Relaxed structures: Pt4Cu3

A uniaxial stress strained Pt4Cu3 along [1-100]. Positive strain is tensile. Indices refer to the conventional cell of the ordered crystal (R3). On the cubic axes of the simpler crystal in which Cu and Pt aren't told apart, [1-100] is of the type <541>. The atoms and the rest of the lattice relaxed, so that the only stress is the imposed one.

Pt4Cu3 (R3), relaxed in PBEsol (Quantum ESPRESSO):
{"group": "R3", "cell": {"a": 7.085, "c": 6.553}, "sites": [["Cu", "9b", 0.0459, 0.2351, 0.6735], ["Pt", "3a", 0, 0, 0.0005], ["Pt", "9b", 0.1421, 0.714, 0.0076]]}

Pt4Cu3 (R3), -0.5% uniaxial strain along [1-100], relaxed in r2SCAN (VASP):
7
Lattice="2.0475 2.2053 -3.5797 -4.1028 2.2094 -0.0019 2.047 2.1981 3.575" pbc="T T T"
Pt -0.297 4.361 -1.54
Cu 1.156 2.158 -1.008
Cu -1.443 2.159 -0.512
Pt -0.004 6.608 -0.008
Pt 1.461 4.358 0.512
Pt -1.185 4.361 1.017
Cu 0.279 2.156 1.513

Pt4Cu3 (R3), -0.5% uniaxial strain along [1-100], relaxed in PBEsol (Quantum ESPRESSO):
7
Lattice="2.0322 2.1883 -3.5531 -4.0728 2.1925 -0.0022 2.032 2.1807 3.5482" pbc="T T T"
Pt -0.296 4.326 -1.529
Cu 1.15 2.143 -1.001
Cu -1.435 2.143 -0.511
Pt 1.451 4.323 0.507
Pt -1.176 4.325 1.01
Cu 0.276 2.141 1.504
Pt -2.037 4.37 3.545

Pt4Cu3 (R3), -1% uniaxial strain along [1-100], relaxed in r2SCAN (VASP):
7
Lattice="2.035 2.2093 -3.591 -4.0851 2.2176 -0.0034 2.0331 2.1948 3.5809" pbc="T T T"
Pt -0.302 4.369 -1.546
Cu 1.146 2.162 -1.014
Cu -1.435 2.164 -0.515
Pt 1.449 4.363 0.509
Pt -1.189 4.367 1.015
Cu 0.273 2.157 1.515
Pt -2.044 4.408 3.574

Pt4Cu3 (R3), -1% uniaxial strain along [1-100], relaxed in PBEsol (Quantum ESPRESSO):
7
Lattice="2.0196 2.192 -3.5644 -4.0555 2.201 -0.0036 2.0178 2.1771 3.5542" pbc="T T T"
Pt -0.302 4.333 -1.535
Cu 1.14 2.146 -1.007
Cu -1.427 2.147 -0.514
Pt 1.438 4.326 0.504
Pt -1.18 4.332 1.008
Cu 0.269 2.142 1.507
Pt -2.029 4.374 3.548

Pt4Cu3 (R3), -1.5% uniaxial strain along [1-100], relaxed in r2SCAN (VASP):
7
Lattice="2.0227 2.2126 -3.6026 -4.0676 2.226 -0.0042 2.0184 2.1912 3.5869" pbc="T T T"
Pt -0.308 4.376 -1.552
Cu 1.136 2.164 -1.02
Cu -1.427 2.168 -0.518
Pt 1.435 4.366 0.506
Pt -1.193 4.374 1.013
Cu 0.266 2.158 1.517
Pt -2.037 4.412 3.578

Pt4Cu3 (R3), -1.5% uniaxial strain along [1-100], relaxed in PBEsol (Quantum ESPRESSO):
7
Lattice="2.0073 2.1951 -3.5761 -4.0383 2.2096 -0.0043 2.0029 2.1731 3.5601" pbc="T T T"
Pt -0.308 4.34 -1.541
Cu 1.13 2.149 -1.014
Cu -1.419 2.151 -0.516
Pt 1.425 4.33 0.501
Pt -1.185 4.338 1.006
Cu 0.262 2.142 1.509
Pt -2.022 4.378 3.551

Pt4Cu3 (R3), -1.5% uniaxial strain along [1-100], other dimensions held, relaxed in r2SCAN (VASP):
7
Lattice="2.0294 2.2013 -3.5686 -4.0589 2.2013 0 2.0294 2.2013 3.5686" pbc="T T T"
Pt -0.29 4.351 -1.53
Cu 1.146 2.156 -1.002
Cu -1.423 2.156 -0.509
Pt 1.453 4.356 0.516
Pt -1.171 4.352 1.019
Cu 0.277 2.154 1.51
Pt -2.023 4.401 3.565

Pt4Cu3 (R3), -1.5% uniaxial strain along [1-100], other dimensions held, relaxed in PBEsol (Quantum ESPRESSO):
7
Lattice="2.0145 2.1844 -3.5424 -4.0291 2.1844 0 2.0145 2.1844 3.5424" pbc="T T T"
Pt -0.288 4.317 -1.519
Cu 1.141 2.14 -0.996
Cu -1.415 2.14 -0.508
Pt -4.022 2.183 -0.004
Pt 1.443 4.321 0.512
Pt -1.162 4.318 1.012
Cu 0.274 2.138 1.503
